Relaxed structures: RuIrNi2Al4

One point defect at a time was put into RuIrNi2Al4: Ir vacancy; Al-on-Ir antisite. The perfect cell has 32 atoms. Its lattice was held, and the atoms relaxed.

RuIrNi2Al4 (R-3m), relaxed in r2SCAN+SOC:
{"group": "R-3m", "cell": {"a": 4.149, "c": 20.345}, "sites": [["Al", "6c", 0, 0, 0.1241], ["Al", "6c", 0, 0, 0.3742], ["Ir", "3b", 0, 0, 0.5], ["Ni", "6c", 0, 0, 0.2497], ["Ru", "3a", 0, 0, 0]]}

A neutral Ir vacancy in RuIrNi2Al4 (R-3m), 32-atom cell, relaxed in r2SCAN:
{"group": "R-3m", "cell": {"a": 8.299, "c": 20.341}, "sites": [["Al", "6c", 0, 0, 0.1223], ["Al", "6c", 0, 0, 0.376], ["Al", "18h", 0.0001, 0.5001, 0.8741], ["Al", "18h", 0.0097, 0.5049, 0.6253], ["Ir", "9e", 0, 0.5, 0], ["Ni", "6c", 0, 0, 0.2504], ["Ni", "18h", 0.0031, 0.5016, 0.2496], ["Ru", "3b", 0, 0, 0.5], ["Ru", "9d", 0, 0.5, 0.5]]}

A neutral Ir vacancy in RuIrNi2Al4 (R-3m), 32-atom cell, relaxed in PBEsol:
{"group": "R-3m", "cell": {"a": 8.291, "c": 20.321}, "sites": [["Al", "6c", 0, 0, 0.1222], ["Al", "6c", 0, 0, 0.3759], ["Al", "18h", 0.0005, 0.5002, 0.8742], ["Al", "18h", 0.0103, 0.5051, 0.6254], ["Ir", "9e", 0, 0.5, 0], ["Ni", "6c", 0, 0, 0.2505], ["Ni", "18h", 0.0034, 0.5017, 0.2496], ["Ru", "3b", 0, 0, 0.5], ["Ru", "9d", 0, 0.5, 0.5]]}

A neutral Ir vacancy in RuIrNi2Al4 (R-3m), 32-atom cell, relaxed in r2SCAN+SOC:
{"group": "R-3m", "cell": {"a": 8.299, "c": 20.345}, "sites": [["Al", "6c", 0, 0, 0.1223], ["Al", "6c", 0, 0, 0.376], ["Al", "18h", 0.0001, 0.5001, 0.8742], ["Al", "18h", 0.0097, 0.5049, 0.6253], ["Ir", "9e", 0, 0.5, 0], ["Ni", "6c", 0, 0, 0.2505], ["Ni", "18h", 0.0032, 0.5016, 0.2496], ["Ru", "3b", 0, 0, 0.5], ["Ru", "9d", 0, 0.5, 0.5]]}

A neutral Al-on-Ir antisite in RuIrNi2Al4 (R-3m), 32-atom cell, relaxed in r2SCAN:
{"group": "R-3m", "cell": {"a": 8.299, "c": 20.341}, "sites": [["Al", "3a", 0, 0, 0], ["Al", "6c", 0, 0, 0.1287], ["Al", "6c", 0, 0, 0.3767], ["Al", "18h", 0.0018, 0.5009, 0.1259], ["Al", "18h", 0.0067, 0.5034, 0.3767], ["Ir", "9e", 0, 0.5, 0], ["Ni", "6c", 0, 0, 0.2504], ["Ni", "18h", 0.0057, 0.5028, 0.749], ["Ru", "3b", 0, 0, 0.5], ["Ru", "9d", 0, 0.5, 0.5]]}

A neutral Al-on-Ir antisite in RuIrNi2Al4 (R-3m), 32-atom cell, relaxed in PBEsol:
{"group": "R-3m", "cell": {"a": 8.291, "c": 20.321}, "sites": [["Al", "3a", 0, 0, 0], ["Al", "6c", 0, 0, 0.1289], ["Al", "6c", 0, 0, 0.3768], ["Al", "18h", 0.002, 0.501, 0.126], ["Al", "18h", 0.007, 0.5035, 0.3768], ["Ir", "9e", 0, 0.5, 0], ["Ni", "6c", 0, 0, 0.2505], ["Ni", "18h", 0.0057, 0.5028, 0.7489], ["Ru", "3b", 0, 0, 0.5], ["Ru", "9d", 0, 0.5, 0.5]]}

A neutral Al-on-Ir antisite in RuIrNi2Al4 (R-3m), 32-atom cell, relaxed in r2SCAN+SOC:
{"group": "R-3m", "cell": {"a": 8.299, "c": 20.345}, "sites": [["Al", "3a", 0, 0, 0], ["Al", "6c", 0, 0, 0.1287], ["Al", "6c", 0, 0, 0.3766], ["Al", "18h", 0.0018, 0.5009, 0.1259], ["Al", "18h", 0.0069, 0.5034, 0.3767], ["Ir", "9e", 0, 0.5, 0], ["Ni", "6c", 0, 0, 0.2504], ["Ni", "18h", 0.0055, 0.5028, 0.749], ["Ru", "3b", 0, 0, 0.5], ["Ru", "9d", 0, 0.5, 0.5]]}
